YOs2P2 (I4/mmm)

YOs2P2 was built from DyRu2P2 (I4/mmm) by replacing Dy by Y, then replacing Ru by Os.

Method
We optimised the atoms and lattice with plane-wave r2SCAN in our DFT code, keeping the symmetry. For comparison we relaxed it with the hybrid HSE06 (our DFT code), PBEsol (our DFT code) and the machine-learned potential PET-OMat-S.

Computing times, on virtual CPUs of a shared Intel Xeon server
Method | k-points | One run
r2SCAN (our DFT code) | 11×11×11 | 95 s on 1 CPU
r2SCAN (VASP) | 11×11×11 | not given
PBEsol (our DFT code) | 11×11×11 | 39 s on 1 CPU
r2SCAN+rVV10 (our DFT code) | 11×11×11 | 62 s on 1 CPU
HSE06 (our DFT code) | 9×9×9 | 50 s on 6 CPUs
HSE12s (our DFT code) | 9×9×9 | 64 s on 6 CPUs
RPA@PBEsol (VASP) | n/a | not given
PET-OMat-S | n/a | 1 s on 1 CPU
One run is the wall time to compute the 5-atom cell from scratch, at fixed geometry with those k-points, plus any analysis of its bands, orbitals and charges, which differs between methods. The RPA's time for a cell covers about twenty starts of its program, on the primitive cell and several k-meshes, which count as one run.

The formation energy's elemental references include orthorhombic P. HSE06 tends to make a metal's bands too wide and its moments too large, so a GGA is often nearer to measurement. The density of states is a broadened average over interpolated bands, and can be 20% or more from the value at the Fermi level itself.

Structure
The crystal is tetragonal (I4/mmm). Its primitive cell in extended XYZ format, in Å:
5
Lattice="-4.0784 0 0 0 4.0784 0 2.0392 -2.0392 -4.7522" pbc="T T T"
P -2.039 2.039 -1.207
P 0 0 -3.546
Os -2.039 0 -2.376
Os 0 2.039 -2.376
Y 0 0 0

Stability
At 0 K, r2SCAN finds no imaginary vibration at the zone centre. The RPA's numerical error is about 5 meV per atom in a crystal with a clear gap and 15 in one without (40 in a magnetic metal), or at times three times that, so it doesn't resolve smaller differences. In RPA@PBEsol (VASP), at the r2SCAN geometry and so with some strain energy, this crystal's formation energy from the elements is −0.744 eV/atom.

Properties
Property | Method and value
Formation energy (eV/atom) | r2SCAN gives −0.856, HSE06 gives −0.931, PBEsol gives −0.825, PET-OMat-S gives −0.772
Volume per atom (Å³) | r2SCAN gives 15.81, HSE06 gives 15.61, PBEsol gives 15.54, PET-OMat-S gives 15.98
Bulk modulus (GPa) | PBEsol gives 195, PET-OMat-S gives 169
Density of states at E_F (states/eV per atom) | r2SCAN gives 0.29, HSE06 gives 0.20, PBEsol gives 0.34
Shear modulus (GPa) | PBEsol gives 113, PET-OMat-S gives 101
Debye temperature from elasticity (K) | PBEsol gives 419, PET-OMat-S gives 397
Highest phonon at Γ (cm⁻¹) | r2SCAN gives 448, HSE06 gives 477, PBEsol gives 460, PET-OMat-S gives 435

It has no band gap in r2SCAN. It has none in HSE06 or HSE12s either.